Relaxed structures: WSTe

Sheets with different numbers of layers were taken from layered WSTe, stacked as in the bulk. Each sheet stands free in vacuum, and its atoms and in-plane lattice relaxed.

WSTe (Cm), relaxed in PBE+D3(BJ):
{"group": "Cm", "cell": {"a": 13.571, "b": 3.335, "c": 10.281, "beta": 123.9}, "sites": [["S", "2a", 0.0141, 0, 0.2449], ["S", "2a", 0.2267, 0, 0.2085], ["S", "2a", 0.376, 0.5, 0.5294], ["Te", "2a", 0.0709, 0.5, 0.8562], ["Te", "2a", 0.1425, 0.5, 0.5694], ["Te", "2a", 0.3319, 0, 0.9253], ["W", "2a", 0.0154, 0, 0.0133], ["W", "2a", 0.1684, 0.5, 0.3267], ["W", "2a", 0.3289, 0, 0.6577]]}

A sheet of WSTe (Cm), 1 layer, relaxed in PBE+D3(BJ):
9
Lattice="8.7431 -0.0036 0 -0.635 3.2747 0 0 0 16.8396" pbc="T T F"
Te 6.328 2.926 6.462
S 0.819 1.858 6.803
S 3.821 0.741 6.916
W 7.717 1.496 8.315
W 1.953 0.379 8.375
W 4.424 2.557 8.396
S 0.749 1.844 9.889
Te 6.427 2.945 10.204
Te 3.792 0.735 10.33

A sheet of WSTe (Cm), 2 layers, relaxed in PBE+D3(BJ):
18
Lattice="8.7479 -0.0022 0 -0.6348 3.2739 0 0 0 23.5743" pbc="T T F"
Te 6.316 2.923 6.43
S 0.822 1.858 6.766
S 3.82 0.741 6.897
W 1.944 0.377 8.344
W 7.725 1.498 8.27
W 4.417 2.555 8.381
S 0.741 1.842 9.862
Te 6.447 2.949 10.151
Te 3.764 0.73 10.309
Te 5.843 1.133 13.256
S 0.327 0.063 13.552
S 2.701 2.222 13.676
W 0.828 1.859 15.128
W 6.605 2.979 15.089
W 3.93 0.762 15.168
S 0.269 0.052 16.648
Te 5.939 1.152 16.973
Te 2.662 2.215 17.093
